Relaxed structures: ScZrCoZn

In ScZrCoZn, a fraction x of the Co atoms was replaced by Ni. Every composition used one cell of 8 atoms with 2 of these sites, and the atoms and the lattice relaxed.

ScZrCoZn (P4mm), spin-polarized, relaxed in HISS:
{"group": "P4mm", "cell": {"a": 3.291, "c": 6.592}, "sites": [["Co", "1a", 0, 0, 0.2409], ["Sc", "1b", 0.5, 0.5, 0.9963], ["Zn", "1a", 0, 0, 0.7344], ["Zr", "1b", 0.5, 0.5, 0.4736]]}

Sc2Zr2CoNiZn2 (I4mm), relaxed in PBEsol:
{"group": "I4mm", "cell": {"a": 4.514, "c": 13.049}, "sites": [["Co", "2a", 0, 0, 0.6246], ["Ni", "2a", 0, 0, 0.1151], ["Sc", "4b", 0, 0.5, 0.4998], ["Zn", "2a", 0, 0, 0.3689], ["Zn", "2a", 0, 0, 0.8687], ["Zr", "4b", 0, 0.5, 0.2342]]}

Sc2Zr2CoNiZn2 (I4mm), relaxed in HSE06:
{"group": "I4mm", "cell": {"a": 4.557, "c": 13.232}, "sites": [["Co", "2a", 0, 0, 0.6283], ["Ni", "2a", 0, 0, 0.1134], ["Sc", "4b", 0, 0.5, 0.4999], ["Zn", "2a", 0, 0, 0.3672], ["Zn", "2a", 0, 0, 0.8681], ["Zr", "4b", 0, 0.5, 0.2342]]}

Sc2Zr2CoNiZn2 (I4mm), relaxed in HISS:
{"group": "I4mm", "cell": {"a": 4.554, "c": 13.213}, "sites": [["Co", "2a", 0, 0, 0.6293], ["Ni", "2a", 0, 0, 0.1133], ["Sc", "4b", 0, 0.5, 0.4999], ["Zn", "2a", 0, 0, 0.3665], ["Zn", "2a", 0, 0, 0.868], ["Zr", "4b", 0, 0.5, 0.2342]]}

ScZrNiZn (P4mm), relaxed in r2SCAN:
{"group": "P4mm", "cell": {"a": 3.231, "c": 6.575}, "sites": [["Ni", "1a", 0, 0, 0.2374], ["Sc", "1b", 0.5, 0.5, 0.9982], ["Zn", "1a", 0, 0, 0.7374], ["Zr", "1b", 0.5, 0.5, 0.4723]]}

ScZrNiZn (P4mm), relaxed in PBEsol:
{"group": "P4mm", "cell": {"a": 3.203, "c": 6.514}, "sites": [["Ni", "1a", 0, 0, 0.236], ["Sc", "1b", 0.5, 0.5, 0.9987], ["Zn", "1a", 0, 0, 0.7384], ["Zr", "1b", 0.5, 0.5, 0.4722]]}

ScZrNiZn (P4mm), relaxed in HSE06:
{"group": "P4mm", "cell": {"a": 3.239, "c": 6.6}, "sites": [["Ni", "1a", 0, 0, 0.239], ["Sc", "1b", 0.5, 0.5, 0.9999], ["Zn", "1a", 0, 0, 0.7347], ["Zr", "1b", 0.5, 0.5, 0.4717]]}
